Monoclinic ZrTiPt2Te8 from first principles

The starting structure is that of PtTe2 (P-3m1), with 1/4 of the Pt replaced by Ti and 1/4 of the Pt replaced by Zr in one ordered arrangement.

How was it computed?
Structure relaxed by r2SCAN+D3(BJ) in the program VASP. Also run on that structure: LDA (GPAW) and all-electron LDA (VWN) (FLEUR). Relaxed separately: rev-vdW-DF2 (Quantum ESPRESSO).

Computing times, on virtual CPUs of a shared AMD EPYC server
Method | k-points | One run
r2SCAN+D3(BJ) (VASP) | 5×8×3 | not given
r2SCAN+D3(BJ) (GPAW) | 5×8×3 | 8.5 min on 8 CPUs
rev-vdW-DF2 (Quantum ESPRESSO) | 5×8×3 | not given
LDA (GPAW) | 5×8×3 | 3.1 min on 8 CPUs
LDA (VWN) (FLEUR) | 5×8×3 | not given
rSCAN (VASP) | 5×8×3 | not given
One run is the wall time to compute the 12-atom cell from scratch, at fixed geometry with those k-points, plus any analysis of its bands, orbitals and charges, which differs between methods.

The density of states is a broadened average over interpolated bands, and can be 20% or more from the value at the Fermi level itself.

Where are the atoms?
The crystal is monoclinic (P2/m). Its primitive cell in extended XYZ format, in Å:
12
Lattice="6.8695 0 0.0032 0 3.9635 0 0.0045 0 11.9859" pbc="T T T"
Ti 3.437 1.982 5.995
Zr 0.002 0 5.993
Te 2.362 0 4.325
Te 1.147 1.982 1.392
Te 2.296 0 10.6
Te 1.215 1.982 7.719
Te 5.659 1.982 4.27
Te 4.578 0 1.389
Te 5.727 1.982 10.597
Te 4.512 0 7.664
Pt 0 0 0
Pt 3.435 1.982 0.002

What does the calculation predict?
Property | r2SCAN+D3(BJ) | rev-vdW-DF2 | LDA | LDA (VWN)
Formation energy (eV/atom) | −0.679 | −0.580 | n/a | n/a
Density of states within 0.4 eV of E_F (states/eV per atom) | 0.36 | 0.43 | 0.43 | 0.43

What is known of its stability?
At 0 K, local-orbital rev-vdW-DF2 in the program CP2K finds no imaginary vibration at the zone centre.